Crystal record: BeZnCd2S4 (P-42m)

This crystal was derived from BeCd3S4 (P-43m) by replacing 33.3% of the Cd by Zn in an ordered pattern.

Method
The geometry is from r2SCAN (our DFT code, 500 eV cutoff) under symmetry constraints. Single-point runs followed with the hybrid HSE06 (VASP). Values from PBEsol (our DFT code) and the machine-learned potential SevenNet-0 follow a separate relaxation.

Computing times, on virtual CPUs of a shared AMD EPYC server
Method | k-points | One run
r2SCAN (our DFT code) | 4×4×4 | 27 s on 1 CPU
PBEsol (our DFT code) | 4×4×4 | 20 s on 1 CPU
r2SCAN+D4 (our DFT code) | 4×4×4 | 14 s on 1 CPU
TASK (VASP) | 4×4×4 | not given
HSE06 (VASP) | 3×3×3 | not given
DD-RSH-CAM (our DFT code) | 3×3×3 | 45 s on 1 CPU
SevenNet-0 | n/a | under 1 s on 1 CPU
One run is the wall time to compute the 8-atom cell from scratch, at fixed geometry with those k-points, plus any analysis of its bands, orbitals and charges, which differs between methods. One run of DD-RSH-CAM (our DFT code) leaves out the run for its permittivity.

The formation energy's elemental references include the S8 molecule.

Properties
Property | r2SCAN | HSE06 | PBEsol | SevenNet-0
Band gap (eV) | 2.37 | 2.97 | 1.84 | n/a
Formation energy (eV/atom) | −0.918 | n/a | −0.759 | −0.734
Volume per atom (Å³) | 20.76 | n/a | 20.27 | 21.24
Mean static permittivity | 8.9 | n/a | 9.3 | n/a
Bulk modulus (GPa) | n/a | n/a | 73 | 66
Harmonic-mean electron mass (m_e) | 0.215 | n/a | 0.190 | n/a
Harmonic-mean hole mass (m_e) | 0.48 | n/a | 0.43 | n/a

In r2SCAN the gap is direct; the valence edge is mainly S p; the conduction edge is mainly Cd s and S s.

Stability
At 0 K, r2SCAN finds no imaginary vibration at the zone centre.

Structure
The crystal is tetragonal (P-42m). Its primitive cell in fractional coordinates:
a, b, c = 5.633, 5.43, 5.43 Å; α, β, γ = 90°, 90°, 90°
Be 0 0 0
S 0.2106 0.2346 0.2346
S 0.2106 0.7654 0.7654
S 0.7894 0.7654 0.2346
S 0.7894 0.2346 0.7654
Zn 0 0.5 0.5
Cd 0.5 0 0.5
Cd 0.5 0.5 0

Be has 4 S at 2.16 Å; Zn has 4 S at 2.36 Å; Cd has 4 S at 2.52 Å.